Relaxed structures: InGa2As2Sb

Films of InGa2As2Sb with (11-20) faces were cut to different thicknesses. Each has the bulk's composition, and bare surfaces. Indices refer to the conventional cell of the ordered crystal (P3m1). The in-plane lattice was held at the bulk's, and all atoms relaxed.

The (11-20) surface of InGa2As2Sb (P3m1), 4.2 Å film, relaxed in PBEsol (GPAW):
12
Lattice="10.3435 0 0 0 7.3064 0 0 0 15.1081" pbc="T T F"
Sb 2.486 3.805 6.128
As 5.806 6.281 6.169
As 9.411 1.432 6.392
Ga 3.622 5.924 7.215
In 6.992 1.007 7.311
Ga 0.128 3.469 7.271
In 6.992 4.66 7.797
Ga 0.128 7.122 7.837
Ga 3.622 2.271 7.893
As 9.411 5.086 8.717
As 5.806 2.628 8.939
Sb 2.486 0.152 8.981

The (11-20) surface of InGa2As2Sb (P3m1), 6.3 Å film, relaxed in PBEsol (GPAW):
18
Lattice="10.3435 0 0 0 7.3064 0 0 0 17.2162" pbc="T T F"
Sb 2.591 3.6 6.169
As 6.005 6.011 6.197
As 9.568 1.255 6.385
In 7 1.024 6.869
Ga 3.659 5.902 6.859
Ga 0.086 3.479 7
Sb 2.486 0.18 8.608
Ga 10.144 0.238 8.608
As 5.801 2.601 8.608
Ga 3.299 2.721 8.608
In 6.723 5.085 8.608
As 9.407 5.085 8.608
Ga 0.086 3.479 10.216
In 7 1.024 10.347
Ga 3.659 5.902 10.357
As 9.568 1.255 10.831
Sb 2.591 3.6 11.047
As 6.005 6.011 11.019

The (11-20) surface of InGa2As2Sb (P3m1), 8.4 Å film, relaxed in PBEsol (GPAW):
24
Lattice="10.3435 0 0 0 7.3064 0 0 0 19.3243" pbc="T T F"
Sb 2.575 3.61 6.104
As 5.978 6.042 6.13
As 9.59 1.24 6.438
Ga 3.672 5.852 6.925
In 7.049 0.957 7
Ga 0.142 3.432 7.133
Ga 3.408 2.596 8.42
In 6.778 4.994 8.427
Ga 10.212 0.127 8.565
Sb 2.528 0.116 8.681
As 5.869 2.543 8.678
As 9.431 5.02 8.687
As 9.431 1.367 10.637
Sb 2.528 3.769 10.644
As 5.869 6.196 10.646
Ga 10.212 3.78 10.759
In 6.778 1.341 10.897
Ga 3.408 6.25 10.904
Ga 0.142 7.086 12.191
In 7.049 4.611 12.325
Ga 3.672 2.199 12.399
As 9.59 4.893 12.886
As 5.978 2.389 13.194
Sb 2.575 7.264 13.22
